Relaxed structures: In2GaAlP4

In In2GaAlP4, one Al atom in 4 was replaced by Cd or Hg. All runs used one cell of 32 atoms, in which the atoms and the lattice relaxed.

Cd substituting for Al in In2GaAlP4 (P-4m2), 1 in 4, relaxed in r2SCAN (VASP):
{"group": "I-4m2", "cell": {"a": 8.024, "c": 23.049}, "sites": [["Al", "2d", 0, 0.5, 0.75], ["Al", "4e", 0, 0, 0.2492], ["Cd", "2c", 0, 0.5, 0.25], ["Ga", "2a", 0, 0, 0], ["Ga", "2b", 0, 0, 0.5], ["Ga", "4f", 0, 0.5, 0.003], ["In", "16j", 0.246, 0.2522, 0.8756], ["P", "8i", 0, 0.2368, 0.1887], ["P", "8i", 0, 0.2476, 0.4417], ["P", "8i", 0, 0.2501, 0.6934], ["P", "8i", 0, 0.2541, 0.9451]]}

Cd substituting for Al in In2GaAlP4 (P-4m2), 1 in 4, relaxed in PBEsol (VASP):
{"group": "I-4m2", "cell": {"a": 7.998, "c": 22.956}, "sites": [["Al", "2d", 0, 0.5, 0.75], ["Al", "4e", 0, 0, 0.2491], ["Cd", "2c", 0, 0.5, 0.25], ["Ga", "2a", 0, 0, 0], ["Ga", "2b", 0, 0, 0.5], ["Ga", "4f", 0, 0.5, 0.0031], ["In", "16j", 0.2459, 0.252, 0.8757], ["P", "8i", 0, 0.2387, 0.1888], ["P", "8i", 0, 0.2476, 0.4417], ["P", "8i", 0, 0.25, 0.6932], ["P", "8i", 0, 0.254, 0.9451]]}

Hg substituting for Al in In2GaAlP4 (P-4m2), 1 in 4, relaxed in r2SCAN (VASP):
{"group": "I-4m2", "cell": {"a": 8.018, "c": 23.069}, "sites": [["Al", "2d", 0, 0.5, 0.75], ["Al", "4e", 0, 0, 0.2498], ["Ga", "2a", 0, 0, 0], ["Ga", "2b", 0, 0, 0.5], ["Ga", "4f", 0, 0.5, 0.0029], ["Hg", "2c", 0, 0.5, 0.25], ["In", "16j", 0.2462, 0.2524, 0.8758], ["P", "8i", 0, 0.2367, 0.1887], ["P", "8i", 0, 0.2477, 0.4417], ["P", "8i", 0, 0.2504, 0.6933], ["P", "8i", 0, 0.254, 0.9451]]}

Hg substituting for Al in In2GaAlP4 (P-4m2), 1 in 4, relaxed in PBEsol (VASP):
{"group": "I-4m2", "cell": {"a": 7.992, "c": 22.98}, "sites": [["Al", "2d", 0, 0.5, 0.75], ["Al", "4e", 0, 0, 0.2496], ["Ga", "2a", 0, 0, 0], ["Ga", "2b", 0, 0, 0.5], ["Ga", "4f", 0, 0.5, 0.003], ["Hg", "2c", 0, 0.5, 0.25], ["In", "16j", 0.2461, 0.2522, 0.8758], ["P", "8i", 0, 0.2385, 0.1888], ["P", "8i", 0, 0.2477, 0.4417], ["P", "8i", 0, 0.2503, 0.6931], ["P", "8i", 0, 0.2539, 0.9451]]}
